Relaxed structures: CsRbS3

In CsRbS3, a fraction x of the Rb atoms was replaced by K. Every composition used one cell of 10 atoms with 2 of these sites, and the atoms and the lattice relaxed.

CsRbS3 (Cmc21), relaxed in PBE (GPAW):
{"group": "Cmc2_1", "cell": {"a": 7.833, "b": 10.624, "c": 8.237}, "sites": [["Cs", "4a", 0, 0.4339, 0.3143], ["Rb", "4a", 0, 0.1047, 0.5348], ["S", "4a", 0, 0.2058, 0.0086], ["S", "8b", 0.2162, 0.1634, 0.1499]]}

CsRbS3 (Cmc21), relaxed in r2SCAN (VASP):
{"group": "Cmc2_1", "cell": {"a": 7.8, "b": 10.498, "c": 7.987}, "sites": [["Cs", "4a", 0, 0.4381, 0.3165], ["Rb", "4a", 0, 0.1054, 0.5364], ["S", "4a", 0, 0.2068, 0.0043], ["S", "8b", 0.2137, 0.1649, 0.1501]]}

CsRbS3 (Cmc21), relaxed in PBEsol+D3 (SIESTA):
{"group": "Cmc2_1", "cell": {"a": 7.398, "b": 10.445, "c": 7.534}, "sites": [["Cs", "4a", 0, 0.4357, 0.3187], ["Rb", "4a", 0, 0.0977, 0.5333], ["S", "4a", 0, 0.2124, 0.9936], ["S", "8b", 0.2263, 0.1728, 0.1559]]}

Cs2KRbS6 (Cm), relaxed in PBE (GPAW):
{"group": "Cm", "cell": {"a": 10.429, "b": 7.817, "c": 8.199, "beta": 90.48}, "sites": [["Cs", "2a", 0.0632, 0.5, 0.1842], ["Cs", "2a", 0.4373, 0, 0.6822], ["K", "2a", 0.1025, 0, 0.4678], ["Rb", "2a", 0.3952, 0.5, 0.9648], ["S", "2a", 0.2086, 0, 0.989], ["S", "2a", 0.2948, 0.5, 0.4972], ["S", "4b", 0.1641, 0.2153, 0.8459], ["S", "4b", 0.3351, 0.2833, 0.3541]]}

Cs2KRbS6 (Cm), relaxed in PBEsol+D3 (SIESTA):
{"group": "Cm", "cell": {"a": 10.291, "b": 7.418, "c": 7.482, "beta": 90.17}, "sites": [["Cs", "2a", 0.0627, 0.5, 0.1802], ["Cs", "2a", 0.4381, 0, 0.68], ["K", "2a", 0.0993, 0, 0.4672], ["Rb", "2a", 0.4012, 0.5, 0.9669], ["S", "2a", 0.2124, 0, 0.0057], ["S", "2a", 0.2896, 0.5, 0.5113], ["S", "4b", 0.1722, 0.2239, 0.8401], ["S", "4b", 0.3261, 0.2737, 0.3469]]}

CsKS3 (Cmc21), relaxed in PBE (GPAW):
{"group": "Cmc2_1", "cell": {"a": 7.799, "b": 10.255, "c": 8.138}, "sites": [["Cs", "4a", 0, 0.4385, 0.3177], ["K", "4a", 0, 0.1035, 0.5399], ["S", "4a", 0, 0.2064, 0.0029], ["S", "8b", 0.2159, 0.1646, 0.1484]]}

CsKS3 (Cmc21), relaxed in PBEsol+D3 (SIESTA):
{"group": "Cmc2_1", "cell": {"a": 7.441, "b": 10.133, "c": 7.406}, "sites": [["Cs", "4a", 0, 0.4393, 0.3207], ["K", "4a", 0, 0.1006, 0.5347], ["S", "4a", 0, 0.2095, 0.9884], ["S", "8b", 0.2236, 0.1727, 0.1568]]}
